Relaxed structures: Ga8Te2Se5S

In Ga8Te2Se5S, every Ga atom was replaced by Al or In. Each began in the structure of Ga8Te2Se5S, and the atoms and the lattice relaxed within its symmetry.

Al8Te2Se5S (Pm), held on the lattice of Ga8Te2Se5S, relaxed in PBE+D3(BJ) (VASP):
{"group": "Pm", "cell": {"a": 6.614, "b": 3.834, "c": 16.177, "beta": 90.48}, "sites": [["Al", "1a", 0.1657, 0, 0.3285], ["Al", "1a", 0.1775, 0, 0.1712], ["Al", "1a", 0.819, 0, 0.6688], ["Al", "1a", 0.8273, 0, 0.8266], ["Al", "1b", 0.3314, 0.5, 0.8262], ["Al", "1b", 0.3349, 0.5, 0.6688], ["Al", "1b", 0.6632, 0.5, 0.1733], ["Al", "1b", 0.6811, 0.5, 0.3305], ["S", "1b", 0.6605, 0.5, 0.6095], ["Se", "1a", 0.158, 0, 0.6018], ["Se", "1a", 0.1647, 0, 0.8949], ["Se", "1a", 0.8418, 0, 0.4003], ["Se", "1b", 0.3362, 0.5, 0.1016], ["Se", "1b", 0.6643, 0.5, 0.8965], ["Te", "1a", 0.8338, 0, 0.0872], ["Te", "1b", 0.3408, 0.5, 0.4143]]}
